Relaxed structures: GeMg4O5

Hydrostatic pressure was applied to GeMg4O5. The atoms and the lattice relaxed at each pressure.

GeMg4O5 (I4/mmm), at 5 GPa, relaxed in r2SCAN (VASP):
{"group": "I4/mmm", "cell": {"a": 3.034, "c": 21.52}, "sites": [["Ge", "2a", 0, 0, 0], ["Mg", "4e", 0, 0, 0.2029], ["Mg", "4e", 0, 0, 0.3941], ["O", "2b", 0, 0, 0.5], ["O", "4e", 0, 0, 0.1083], ["O", "4e", 0, 0, 0.2979]]}

GeMg4O5 (I4/mmm), at 5 GPa, relaxed in PBEsol (VASP):
{"group": "I4/mmm", "cell": {"a": 3.039, "c": 21.507}, "sites": [["Ge", "2a", 0, 0, 0], ["Mg", "4e", 0, 0, 0.2027], ["Mg", "4e", 0, 0, 0.3947], ["O", "2b", 0, 0, 0.5], ["O", "4e", 0, 0, 0.1077], ["O", "4e", 0, 0, 0.2981]]}

GeMg4O5 (I4/mmm), at 10 GPa, relaxed in r2SCAN (VASP):
{"group": "I4/mmm", "cell": {"a": 3.008, "c": 21.305}, "sites": [["Ge", "2a", 0, 0, 0], ["Mg", "4e", 0, 0, 0.2028], ["Mg", "4e", 0, 0, 0.3945], ["O", "2b", 0, 0, 0.5], ["O", "4e", 0, 0, 0.108], ["O", "4e", 0, 0, 0.298]]}

GeMg4O5 (I4/mmm), at 10 GPa, relaxed in PBEsol (VASP):
{"group": "I4/mmm", "cell": {"a": 3.012, "c": 21.296}, "sites": [["Ge", "2a", 0, 0, 0], ["Mg", "4e", 0, 0, 0.2027], ["Mg", "4e", 0, 0, 0.395], ["O", "2b", 0, 0, 0.5], ["O", "4e", 0, 0, 0.1076], ["O", "4e", 0, 0, 0.2982]]}

GeMg4O5 (I4/mmm), at 15 GPa, relaxed in r2SCAN (VASP):
{"group": "I4/mmm", "cell": {"a": 2.984, "c": 21.119}, "sites": [["Ge", "2a", 0, 0, 0], ["Mg", "4e", 0, 0, 0.2027], ["Mg", "4e", 0, 0, 0.3949], ["O", "2b", 0, 0, 0.5], ["O", "4e", 0, 0, 0.1078], ["O", "4e", 0, 0, 0.2981]]}

GeMg4O5 (I4/mmm), at 15 GPa, relaxed in PBEsol (VASP):
{"group": "I4/mmm", "cell": {"a": 2.987, "c": 21.11}, "sites": [["Ge", "2a", 0, 0, 0], ["Mg", "4e", 0, 0, 0.2026], ["Mg", "4e", 0, 0, 0.3953], ["O", "2b", 0, 0, 0.5], ["O", "4e", 0, 0, 0.1074], ["O", "4e", 0, 0, 0.2983]]}

GeMg4O5 (I4/mmm), at 20 GPa, relaxed in r2SCAN (VASP):
{"group": "I4/mmm", "cell": {"a": 2.963, "c": 20.953}, "sites": [["Ge", "2a", 0, 0, 0], ["Mg", "4e", 0, 0, 0.2027], ["Mg", "4e", 0, 0, 0.3952], ["O", "2b", 0, 0, 0.5], ["O", "4e", 0, 0, 0.1077], ["O", "4e", 0, 0, 0.2982]]}

GeMg4O5 (I4/mmm), at 20 GPa, relaxed in PBEsol (VASP):
{"group": "I4/mmm", "cell": {"a": 2.965, "c": 20.943}, "sites": [["Ge", "2a", 0, 0, 0], ["Mg", "4e", 0, 0, 0.2026], ["Mg", "4e", 0, 0, 0.3956], ["O", "2b", 0, 0, 0.5], ["O", "4e", 0, 0, 0.1073], ["O", "4e", 0, 0, 0.2984]]}
